Relaxed structures: ScIn3O6

In ScIn3O6, one Sc atom in 4 was replaced by Ca or Ti. All runs used one cell of 40 atoms, in which the atoms and the lattice relaxed.

ScIn3O6 (R3), relaxed in r2SCAN (VASP):
{"group": "R3", "cell": {"a": 5.472, "c": 14.552}, "sites": [["In", "3a", 0, 0, 0.3581], ["In", "3a", 0, 0, 0.6438], ["In", "3a", 0, 0, 0.8574], ["O", "9b", 0.0036, 0.7081, 0.2485], ["O", "9b", 0.0107, 0.3072, 0.75], ["Sc", "3a", 0, 0, 0.1452]]}

Ca substituting for Sc in ScIn3O6 (R3), 1 in 4, spin-polarized, relaxed in r2SCAN (VASP):
{"group": "R3", "cell": {"a": 11.0, "c": 14.627}, "sites": [["Ca", "3a", 0, 0, 0.8622], ["In", "3a", 0, 0, 0.1437], ["In", "3a", 0, 0, 0.3569], ["In", "3a", 0, 0, 0.6458], ["In", "9b", 0.0007, 0.5005, 0.1431], ["In", "9b", 0.1659, 0.8321, 0.6895], ["In", "9b", 0.1683, 0.8311, 0.9759], ["O", "9b", 0.0006, 0.6463, 0.7529], ["O", "9b", 0.0024, 0.349, 0.2477], ["O", "9b", 0.0084, 0.8548, 0.2506], ["O", "9b", 0.0109, 0.8309, 0.5824], ["O", "9b", 0.0196, 0.1862, 0.0833], ["O", "9b", 0.1526, 0.0002, 0.7466], ["O", "9b", 0.1548, 0.6872, 0.5854], ["O", "9b", 0.1686, 0.4813, 0.0848], ["Sc", "9b", 0.1667, 0.3336, 0.1882]]}

Ca substituting for Sc in ScIn3O6 (R3), 1 in 4, spin-polarized, relaxed in PBEsol (VASP):
{"group": "R3", "cell": {"a": 10.983, "c": 14.577}, "sites": [["Ca", "3a", 0, 0, 0.8614], ["In", "3a", 0, 0, 0.1432], ["In", "3a", 0, 0, 0.357], ["In", "3a", 0, 0, 0.6446], ["In", "9b", 0.0007, 0.5005, 0.1428], ["In", "9b", 0.166, 0.8325, 0.6896], ["In", "9b", 0.1679, 0.8311, 0.9755], ["O", "9b", 0.0012, 0.6461, 0.7532], ["O", "9b", 0.0031, 0.3491, 0.2477], ["O", "9b", 0.0089, 0.855, 0.2507], ["O", "9b", 0.0106, 0.83, 0.5821], ["O", "9b", 0.0202, 0.1872, 0.0839], ["O", "9b", 0.1522, 0.0004, 0.7466], ["O", "9b", 0.1564, 0.6877, 0.5855], ["O", "9b", 0.1691, 0.4807, 0.0851], ["Sc", "9b", 0.1668, 0.8331, 0.1887]]}

Ti substituting for Sc in ScIn3O6 (R3), 1 in 4, relaxed in r2SCAN (VASP):
{"group": "R3", "cell": {"a": 10.953, "c": 14.512}, "sites": [["In", "3a", 0, 0, 0.1415], ["In", "3a", 0, 0, 0.356], ["In", "3a", 0, 0, 0.6403], ["In", "9b", 0.0006, 0.5004, 0.1413], ["In", "9b", 0.0014, 0.4999, 0.6413], ["In", "9b", 0.0024, 0.4997, 0.3583], ["O", "9b", 0.0007, 0.1424, 0.7542], ["O", "9b", 0.0036, 0.6484, 0.7506], ["O", "9b", 0.0044, 0.8504, 0.2497], ["O", "9b", 0.007, 0.3543, 0.2512], ["O", "9b", 0.0144, 0.8254, 0.5843], ["O", "9b", 0.0185, 0.1881, 0.085], ["O", "9b", 0.1645, 0.1495, 0.913], ["O", "9b", 0.1693, 0.4807, 0.0853], ["Sc", "9b", 0.0006, 0.5001, 0.8549], ["Ti", "3a", 0, 0, 0.855]]}

Ti substituting for Sc in ScIn3O6 (R3), 1 in 4, relaxed in PBEsol (VASP):
{"group": "R3", "cell": {"a": 10.935, "c": 14.475}, "sites": [["In", "3a", 0, 0, 0.1411], ["In", "3a", 0, 0, 0.356], ["In", "3a", 0, 0, 0.6396], ["In", "9b", 0.0009, 0.5005, 0.1408], ["In", "9b", 0.0013, 0.4999, 0.6412], ["In", "9b", 0.0029, 0.4998, 0.3586], ["O", "9b", 0.0002, 0.1413, 0.754], ["O", "9b", 0.0042, 0.6481, 0.7509], ["O", "9b", 0.0051, 0.8507, 0.2497], ["O", "9b", 0.0075, 0.3547, 0.2511], ["O", "9b", 0.0142, 0.8246, 0.5841], ["O", "9b", 0.0188, 0.1889, 0.0852], ["O", "9b", 0.1634, 0.1487, 0.9129], ["O", "9b", 0.1698, 0.4802, 0.0855], ["Sc", "9b", 0.0007, 0.5001, 0.8553], ["Ti", "3a", 0, 0, 0.8555]]}
